Ho3Fe6Ni2Ga (P63/mmc)

The starting structure is that of Ho3Ni8Al (P63/mmc), with the Ni on one of its sites replaced by Fe, and Al replaced by Ga.

Method
VASP relaxed the atoms and the lattice in PBE, with PBE PAW potentials (Fe_pv, Ni_pv, Ga_d, Ho_3), a 520 eV cutoff, Gaussian smearing of 0.1 eV and 6×6×2 k-points along the computed cell's own vectors. The spins are collinear and spin–orbit coupling is left out, so no moment has an orbital part. An atom's moment is the part within a sphere round it, so the atoms' moments needn't add up to the cell's. In a test, such moments on V to Ni lay typically 0.2 to 0.4 μB from measured ordered moments.

Computing times, on virtual CPUs of a shared Intel Xeon server
Method | k-points | Work | Runs | Total CPU time
PBE (VASP) | 6×6×2 | 1 cell of 24 atoms, relaxed | 2 | 3.7 h
A total includes any relaxation, mostly from another method's geometry, and further runs for band edges, spin states, other properties or references, whose cells and meshes can differ.

The 4f electrons of Ho are frozen in the core, as in Ho³⁺, so no computed moment includes theirs. By Hund's rules the free ion has 10 μB, from spin and orbit together, and a crystal's field can lower that. The PBE formation energy is against the pure elements, each relaxed by the same method, and has no fitted corrections. In a test on known compounds, such values lay typically 0.05 eV per atom from measured enthalpies, and over 0.18 in one case of ten. It doesn't show whether the crystal is stable against other compounds.

Structure
The crystal is hexagonal (P63/mmc). Its 24-atom cell in fractional coordinates:
a, b, c = 5.015, 5.015, 16.699 Å; α, β, γ = 90°, 90°, 120°
Fe 0.8308 0.6615 0.8719
Fe 0.3385 0.1692 0.8719
Fe 0.8308 0.1692 0.8719
Fe 0.1692 0.3385 0.1281
Fe 0.6615 0.8308 0.1281
Fe 0.1692 0.8308 0.1281
Fe 0.1692 0.3385 0.3719
Fe 0.6615 0.8308 0.3719
Fe 0.1692 0.8308 0.3719
Fe 0.8308 0.6615 0.6281
Fe 0.3385 0.1692 0.6281
Fe 0.8308 0.1692 0.6281
Ni 0.6667 0.3333 0.75
Ni 0.3333 0.6667 0.25
Ni 0 0 0.75
Ni 0 0 0.25
Ga 0 0 0
Ga 0 0 0.5
Ho 0.6667 0.3333 0.459
Ho 0.3333 0.6667 0.541
Ho 0.3333 0.6667 0.959
Ho 0.6667 0.3333 0.041
Ho 0.6667 0.3333 0.25
Ho 0.3333 0.6667 0.75

Spin moments in μB, without the 4f electrons of Ho, in the same order of atoms:
PBE: 2.04 2.04 2.04 2.04 2.04 2.04 2.04 2.04 2.04 2.04 2.04 2.04 0.39 0.39 0.51 0.51 −0.10 −0.10 −0.47 −0.47 −0.47 −0.47 −0.33 −0.33

Results
Net spin moment of the 24-atom cell, without the 4f electrons of Ho: PBE gives 23.13 μB
Formation energy: PBE gives −0.185 eV/atom
Volume: PBE gives 15.15 Å³ per atom

In PBE the state given has antiparallel spins that don't cancel, and no gap or one of under 0.1 eV. Its spins started with sizes of 3 μB on Fe and 1.5 μB on Ni. The crystal was relaxed from a start with parallel spins. No other order was tried, so the true one is left open. The relaxation kept the symmetry of the atoms and their starting spins. Any distortions of under 0.02 Å were then averaged out.